Relaxed structures: HgZnSe2

Films of HgZnSe2 with (11-20) faces were cut to different thicknesses. Each has the bulk's composition, and bare surfaces. The in-plane lattice was held at the bulk's, and all atoms relaxed.

The (11-20) surface of HgZnSe2 (P3m1), 4.1 Å film, relaxed in r2SCAN (VASP):
8
Lattice="6.9298 0 0 0 7.2145 0 0 0 15.0725" pbc="T T F"
Se 1.138 6.085 6.178
Se 4.344 1.117 6.456
Zn 3.299 6.3 7.176
Hg 6.811 0.927 7.27
Hg 6.811 4.534 7.802
Zn 3.299 2.693 7.896
Se 4.344 4.724 8.617
Se 1.138 2.477 8.894

The (11-20) surface of HgZnSe2 (P3m1), 6.2 Å film, relaxed in r2SCAN (VASP):
12
Lattice="6.9298 0 0 0 7.2145 0 0 0 17.1451" pbc="T T F"
Se 1.106 5.837 6.222
Se 4.229 1.352 6.458
Hg 6.694 0.742 6.803
Zn 3.278 6.44 6.998
Se 1.068 2.338 8.573
Zn 3.567 2.434 8.573
Hg 0.253 4.885 8.573
Se 4.344 4.888 8.573
Zn 3.278 6.44 10.147
Hg 6.694 0.742 10.342
Se 4.229 1.352 10.688
Se 1.106 5.837 10.923

The (11-20) surface of HgZnSe2 (P3m1), 8.3 Å film, relaxed in r2SCAN (VASP):
16
Lattice="6.9298 0 0 0 7.2145 0 0 0 19.2176" pbc="T T F"
Se 1.109 5.939 6.105
Se 4.241 1.27 6.503
Hg 6.731 0.795 6.967
Zn 3.241 6.389 7.077
Hg 0.058 4.834 8.247
Zn 3.527 2.409 8.528
Se 4.295 4.825 8.6
Se 1.052 2.396 8.665
Se 4.295 1.218 10.618
Se 1.052 6.003 10.552
Zn 3.527 6.016 10.69
Hg 0.058 1.227 10.97
Zn 3.241 2.782 12.14
Hg 6.731 4.402 12.25
Se 4.241 4.878 12.714
Se 1.109 2.332 13.113
